RbCdBr3 (P63/mmc)

RbCdBr3 was built from CsCdBr3 (Pm-3m) by replacing Cs by Rb, then relaxing it anew from a structure of space group P63/mmc.

How was it computed?
The geometry is from r2SCAN (VASP, 450 eV cutoff) under symmetry constraints. Single-point runs followed with the hybrid PBE0 (Quantum ESPRESSO). Values from PBEsol (VASP) follow a separate relaxation.

Computing times, on virtual CPUs of a shared Intel Xeon server
Method | k-points | One run
r2SCAN (VASP) | 4×4×4 | not given
r2SCAN (GPAW) | 4×4×4 | 5.5 min on 8 CPUs
PBEsol (VASP) | 4×4×4 | not given
rSCAN (VASP) | 4×4×4 | not given
PBE0 (Quantum ESPRESSO) | 2×2×2 | not given
One run is the wall time to compute the 10-atom cell from scratch, at fixed geometry with those k-points, plus any analysis of its bands, orbitals and charges, which differs between methods.

A machine-learned potential finds that this structure, once disturbed, distorts and gains at least 9 meV per atom. The formation energy's elemental references include the Br2 molecule.

Where are the atoms?
The crystal is hexagonal (P63/mmc). Its primitive cell in POSCAR format:
RbCdBr3
1.0
7.6188 0 0
-3.8094 6.5981 0
0 0 6.7396
Br Cd Rb
6 2 2
Direct
0.168 0.832 0.25
0.336 0.168 0.75
0.832 0.664 0.75
0.168 0.336 0.25
0.664 0.832 0.25
0.832 0.168 0.75
0 0 0
0 0 0.5
0.3333 0.6667 0.75
0.6667 0.3333 0.25

What does the calculation predict?
Property | r2SCAN | PBE0 | PBEsol
Band gap (eV) | 3.43 | 4.49 | 2.68
Formation energy (eV/atom) | −1.548 | n/a | −1.346
Volume per atom (Å³) | 33.88 | n/a | 32.70
Harmonic-mean electron mass (m_e) | 0.341 | n/a | 0.296
Mean electronic permittivity | n/a | n/a | 3.48
Highest TO phonon at Γ (cm⁻¹) | n/a | n/a | 186

In r2SCAN the gap is direct; the valence edge is mainly Br p; the conduction edge is mainly Cd s, Br s and Br p.

What is known of its stability?
At 0 K, PBEsol finds it unstable against strain.